Relaxed structures: ZrTaSi

In ZrTaSi, every Zr atom was replaced by Ti or V. Each began in the structure of ZrTaSi, and the atoms and the lattice relaxed within its symmetry.

ZrTaSi (I4/mmm), relaxed in PBEsol (Quantum ESPRESSO):
{"group": "I4/mmm", "cell": {"a": 3.813, "c": 14.62}, "sites": [["Si", "4e", 0, 0, 0.3669], ["Ta", "4c", 0, 0.5, 0], ["Zr", "4e", 0, 0, 0.1774]]}

ZrTaSi (I4/mmm), relaxed in GAM (VASP):
{"group": "I4/mmm", "cell": {"a": 3.794, "c": 14.577}, "sites": [["Si", "4e", 0, 0, 0.3695], ["Ta", "4c", 0, 0.5, 0], ["Zr", "4e", 0, 0, 0.1787]]}

TiTaSi (I4/mmm), relaxed in r2SCAN (VASP):
{"group": "I4/mmm", "cell": {"a": 3.763, "c": 14.038}, "sites": [["Si", "4e", 0, 0, 0.3596], ["Ta", "4c", 0, 0.5, 0], ["Ti", "4e", 0, 0, 0.1754]]}

TiTaSi (I4/mmm), relaxed in PBEsol (Quantum ESPRESSO):
{"group": "I4/mmm", "cell": {"a": 3.729, "c": 13.962}, "sites": [["Si", "4e", 0, 0, 0.359], ["Ta", "4c", 0, 0.5, 0], ["Ti", "4e", 0, 0, 0.1754]]}

TiTaSi (I4/mmm), relaxed in GAM (VASP):
{"group": "I4/mmm", "cell": {"a": 3.701, "c": 13.934}, "sites": [["Si", "4e", 0, 0, 0.3612], ["Ta", "4c", 0, 0.5, 0], ["Ti", "4e", 0, 0, 0.1774]]}

VTaSi (I4/mmm), unstable to distortion according to a learned potential, relaxed in PBEsol (Quantum ESPRESSO):
{"group": "I4/mmm", "cell": {"a": 3.693, "c": 13.442}, "sites": [["Si", "4e", 0, 0, 0.3531], ["Ta", "4c", 0, 0.5, 0], ["V", "4e", 0, 0, 0.1719]]}

VTaSi (I4/mmm), unstable to distortion according to a learned potential, relaxed in GAM (VASP):
{"group": "I4/mmm", "cell": {"a": 3.656, "c": 13.487}, "sites": [["Si", "4e", 0, 0, 0.3561], ["Ta", "4c", 0, 0.5, 0], ["V", "4e", 0, 0, 0.1754]]}

VTaSi (I4/mmm), held on the lattice of ZrTaSi, relaxed in r2SCAN (VASP):
{"group": "I4/mmm", "cell": {"a": 3.847, "c": 14.733}, "sites": [["Si", "4e", 0, 0, 0.3582], ["Ta", "4c", 0, 0.5, 0], ["V", "4e", 0, 0, 0.1707]]}

VTaSi (I4/mmm), held on the lattice of ZrTaSi, relaxed in PBEsol (Quantum ESPRESSO):
{"group": "I4/mmm", "cell": {"a": 3.813, "c": 14.62}, "sites": [["Si", "4e", 0, 0, 0.3579], ["Ta", "4c", 0, 0.5, 0], ["V", "4e", 0, 0, 0.1709]]}

VTaSi (I4/mmm), held on the lattice of ZrTaSi, relaxed in GAM (VASP):
{"group": "I4/mmm", "cell": {"a": 3.794, "c": 14.575}, "sites": [["Si", "4e", 0, 0, 0.3612], ["Ta", "4c", 0, 0.5, 0], ["V", "4e", 0, 0, 0.1744]]}
